Crystal record: SrRu2ZrO6 (Fm-3m)

This crystal was derived from PbTi2SnO6 (Fmmm; itself made from PbTiO3 by substitution) by replacing Pb by Sr, then replacing Ti by Ru, then replacing Sn by Zr.

PBEsol: plane-wave DFT (VASP), gave the structure
SevenNet-0: machine-learned potential, relaxed for itself

Computing times, on virtual CPUs of a shared server
Method | k-points | One run
PBEsol (VASP) | 8×8×8 | 3.3 min on 2 CPUs
SevenNet-0 | n/a | under 1 s on 1 CPU
One run is the wall time to compute the 10-atom cell from scratch, at fixed geometry with those k-points, plus any analysis of its bands, orbitals and charges, which differs between methods.

A machine-learned potential finds that this structure, once disturbed, distorts and gains at least 501 meV per atom. The density of states is a broadened average over interpolated bands, and can be 20% or more from the value at the Fermi level itself. PBEsol often misses the gap of magnetic compounds like this one. Bulk SrRu2ZrO6 was computed with parallel spins. At its relaxed geometry under PBEsol, the lower of two antiparallel starts ends about 20 meV per magnetic atom higher, and no other order was tried.

Cubic, Fm-3m (No. 225), with a = 7.738 Å
O 24d (0, 1/4, 1/4)
Ru 8c (1/4, 1/4, 1/4)
Zr 4b (0, 0, 1/2)
Sr 4a (0, 0, 0)

At 0 K, SevenNet-0 finds it unstable, with imaginary vibration at the zone centre (down to 361i cm⁻¹).

Formation energy (eV/atom): PBEsol gives −1.542, SevenNet-0 gives −1.442
Spin moment per atom (μB): PBEsol gives 0.17
Volume per atom (Å³): PBEsol gives 11.58, SevenNet-0 gives 12.12
Bulk modulus (GPa): SevenNet-0 gives 202
Density of states at E_F (states/eV per atom): PBEsol gives 0.74

It has no band gap in PBEsol.